Crystal record: LiGaSeS (Cm)

LiGaSeS was modelled from LiGaS2 (R3m; itself made from ZnTe by substitution) by replacing 50% of the S by Se in an ordered pattern.

PBEsol: plane-wave DFT (GPAW), gave the structure
G0W0@PBE: many-body GW (VASP), at the PBEsol geometry
PET-OMAD-S: machine-learned potential, relaxed for itself

Computing times, on virtual CPUs of a shared server
Method | k-points | One run
PBEsol (GPAW) | 7×4×7 | 2.2 min on 2 CPUs
r2SCAN (VASP) | 7×4×7 | not given
HSEsol (VASP) | 4×2×4 | not given
G0W0@PBE (VASP) | 3×2×3 | not given
PET-OMAD-S | n/a | under 1 s on 1 CPU
One run is the wall time to compute the 8-atom cell from scratch, at fixed geometry with those k-points, plus any analysis of its bands, orbitals and charges, which differs between methods.

The G0W0@PBE gap is rough, as its k-mesh is coarse. The formation energy's elemental references include the S8 molecule.

The crystal is monoclinic, Cm (No. 8), with a = 13.283 Å, b = 3.896 Å, c = 6.740 Å, β = 99.9°. Its sites are Li 2a (0.3564, 0, 0.136), 2a (0.8680, 0, 0.606); S 2a (0.3081, 0, 0.444), 2a (0.0638, 0, 0.685); Se 2a (0.8144, 0, 0.932), 2a (0.5579, 0, 0.187); Ga 2a (0.1416, 0, 0.387), 2a (0.6397, 0, 0.873).

At 0 K, PBEsol finds no imaginary vibration at the zone centre. Its PBEsol energy of mixing from LiGaS2 and LiGaSe2 in the R3m structure is +4 meV/atom.

Property | Method and value
Band gap (eV) | PBEsol gives 0.12, G0W0@PBE gives 1.44
Formation energy (eV/atom) | PBEsol gives −0.840, PET-OMAD-S gives −0.851
Volume per atom (Å³) | PBEsol gives 21.47, PET-OMAD-S gives 21.21
Bulk modulus (GPa) | PBEsol gives 40, PET-OMAD-S gives 38
Shear modulus (GPa) | PBEsol gives 16, PET-OMAD-S gives 16
Debye temperature from elasticity (K) | PBEsol gives 253, PET-OMAD-S gives 251

The PBEsol gap is so narrow that the bands may be crossed or inverted. In VASP, PBEsol gives a band gap of 0.20 eV.